Relaxed structures: BeSe

One point defect at a time was put into BeSe: Be vacancy; H interstitial. The perfect cell has 64 atoms. Its lattice was held, and the atoms relaxed.

BeSe (P4/nmm), relaxed in rVV10:
{"group": "P4/nmm", "origin": 2, "cell": {"a": 3.653, "c": 5.646}, "sites": [["Be", "2a", 0.25, 0.75, 0], ["Se", "2c", 0.25, 0.25, 0.7598]]}

A neutral Be vacancy in BeSe (P4/nmm), 64-atom cell, spin-polarized, relaxed in r2SCAN+D3(BJ):
{"group": "I-4m2", "cell": {"a": 14.485, "c": 11.241}, "sites": [["Be", "2a", 0, 0, 0], ["Be", "4f", 0, 0.5, 0.0021], ["Be", "8g", 0.1233, 0.1233, 0.5], ["Be", "8g", 0.125, 0.125, 0], ["Be", "8g", 0.2497, 0.2497, 0.5], ["Be", "8i", 0, 0.2492, 0.4996], ["Be", "8i", 0, 0.2497, 0.9997], ["Be", "16j", 0.125, 0.3749, 0.5002], ["Se", "8i", 0, 0.1249, 0.1189], ["Se", "8i", 0, 0.1265, 0.6147], ["Se", "8i", 0, 0.3748, 0.119], ["Se", "8i", 0, 0.376, 0.619], ["Se", "16j", 0.1249, 0.2498, 0.881], ["Se", "16j", 0.1254, 0.2507, 0.3811]]}

A neutral Be vacancy in BeSe (P4/nmm), 64-atom cell, spin-polarized, relaxed in rVV10:
{"group": "I-4m2", "cell": {"a": 14.614, "c": 11.292}, "sites": [["Be", "2b", 0, 0, 0.5], ["Be", "4f", 0, 0.5, 0.5024], ["Be", "8g", 0.1214, 0.1214, 0], ["Be", "8g", 0.1251, 0.1251, 0.5], ["Be", "8g", 0.2492, 0.2492, 0], ["Be", "8i", 0, 0.2486, 0.001], ["Be", "8i", 0, 0.2497, 0.4994], ["Be", "16j", 0.1249, 0.3748, 0.0003], ["Se", "8i", 0, 0.125, 0.6202], ["Se", "8i", 0, 0.1271, 0.1186], ["Se", "8i", 0, 0.3747, 0.6205], ["Se", "8i", 0, 0.3765, 0.1207], ["Se", "16j", 0.1249, 0.2504, 0.8801], ["Se", "16j", 0.125, 0.2499, 0.3795]]}

A neutral H interstitial in BeSe (P4/nmm), 64-atom cell, spin-polarized, relaxed in r2SCAN+D3(BJ):
65
Lattice="0 0 -11.2407 7.2427 -7.2427 5.6203 -7.2427 -7.2427 5.6203" pbc="T T T"
Se -3.611 -5.422 -7.009
Se 0.003 -5.433 -6.981
Se 3.618 -5.433 -6.981
Se -0.019 -1.829 -6.979
Be -1.812 -5.43 -5.656
Be -3.62 -3.622 -5.656
Be 1.811 -1.812 -5.664
Be 1.811 -5.431 -5.642
Be -0.006 -3.628 -5.639
Be 3.628 -3.628 -5.639
Be -1.817 -1.817 -5.639
Se -5.432 -7.243 -4.379
Se -1.822 -7.243 -4.327
Se 1.811 -7.243 -4.309
Se 5.443 -7.243 -4.327
Se -1.82 -3.63 -4.309
Se 1.811 -3.619 -4.313
H -5.434 -7.244 -2.088
Se -0.01 -12.665 -1.389
Se -3.603 -9.072 -1.359
Se 0.001 -9.05 -1.36
Se 3.62 -9.05 -1.36
Se -3.603 -5.414 -1.359
Se 0.001 -5.435 -1.36
Se 3.62 -5.435 -1.36
Se -0.009 -1.82 -1.388
Be 1.811 -12.663 -0.074
Be 1.811 -1.823 -0.073
Be -1.81 -12.673 -0.035
Be -0.001 -10.865 -0.036
Be -1.804 -9.06 -0.019
Be 1.811 -9.052 -0.027
Be -3.619 -7.243 -0.044
Be -0.001 -7.243 -0.022
Be 3.622 -7.243 -0.022
Be 7.241 -7.243 -0.044
Be -1.804 -5.426 -0.019
Be 1.811 -5.433 -0.027
Be 5.425 -5.426 -0.019
Be -3.615 -3.615 -0.019
Be -0.001 -3.62 -0.035
Be -1.81 -1.812 -0.035
Se -1.801 -10.873 1.311
Se 1.811 -10.875 1.293
Se -5.432 -7.243 1.287
Se -1.813 -7.243 1.307
Se 1.811 -7.243 1.311
Se 5.435 -7.243 1.307
Se -1.802 -3.612 1.311
Se 1.811 -3.611 1.294
Se -3.612 -9.063 4.232
Se -0.019 -12.656 4.261
Se 0.003 -9.052 4.26
Se 3.618 -9.052 4.26
Be -3.609 -7.242 5.546
Be 7.231 -7.242 5.547
Be 1.811 -12.673 5.576
Be -3.62 -10.863 5.585
Be -0.006 -10.857 5.602
Be -1.812 -9.055 5.585
Be 1.811 -9.054 5.598
Be 0.001 -7.243 5.593
Be 3.62 -7.243 5.593
Se -1.82 -10.855 6.932
Se 1.811 -10.867 6.927

A neutral H interstitial in BeSe (P4/nmm), 64-atom cell, spin-polarized, relaxed in rVV10:
65
Lattice="0 0 -11.2923 7.307 -7.307 5.6461 -7.307 -7.307 5.6461" pbc="T T T"
Se -3.641 -5.468 -7.064
Se 0.005 -5.481 -7.027
Se 3.649 -5.481 -7.027
Se -0.017 -1.844 -7.021
Be -1.828 -5.478 -5.683
Be 1.827 -5.479 -5.666
Be -3.651 -3.655 -5.683
Be -0.007 -3.661 -5.662
Be 3.66 -3.661 -5.661
Be -1.834 -1.833 -5.662
Be 1.827 -1.828 -5.682
Be -0.001 0 -5.682
Se -5.481 -7.307 -4.399
Se -1.84 -7.307 -4.334
Se 1.827 -7.307 -4.312
Se 5.493 -7.307 -4.334
Se -1.838 -3.664 -4.312
Se 1.827 -3.653 -4.313
H -5.479 -7.305 -2.129
Se -0.013 -12.774 -1.418
Se -3.636 -9.151 -1.374
Se 0 -9.129 -1.381
Se 3.653 -9.129 -1.381
Se -3.636 -5.463 -1.374
Se 0 -5.485 -1.381
Se 3.653 -5.485 -1.381
Se -0.013 -1.84 -1.418
Be 1.826 -12.772 -0.086
Be 1.827 -1.843 -0.087
Be -1.826 -12.785 -0.037
Be -0.002 -10.962 -0.037
Be -1.819 -9.141 -0.015
Be 1.827 -9.132 -0.027
Be -3.652 -7.307 -0.036
Be -0.001 -7.307 -0.019
Be 3.654 -7.307 -0.02
Be -5.48 -5.479 -0.036
Be -1.819 -5.473 -0.015
Be 1.827 -5.482 -0.027
Be 5.473 -5.473 -0.015
Be -0.002 -3.653 -0.037
Be -3.647 -3.646 -0.015
Be -1.826 -1.829 -0.037
Se -1.816 -10.971 1.335
Se 1.827 -10.974 1.312
Se -5.48 -7.307 1.318
Se -1.827 -7.307 1.333
Se 1.827 -7.307 1.335
Se 5.481 -7.307 1.333
Se -1.816 -3.642 1.335
Se 1.827 -3.641 1.312
Se -3.641 -9.147 4.229
Se -0.017 -12.77 4.272
Se 0.005 -9.133 4.265
Se 3.649 -9.133 4.265
Be -3.651 -10.96 5.609
Be -0.007 -10.953 5.631
Be -1.828 -9.136 5.609
Be 1.827 -9.135 5.627
Be -3.638 -7.307 5.56
Be 0.002 -7.307 5.619
Be 3.651 -7.307 5.619
Be 7.291 -7.307 5.56
Se 1.827 -10.961 6.979
Se -1.838 -10.95 6.981
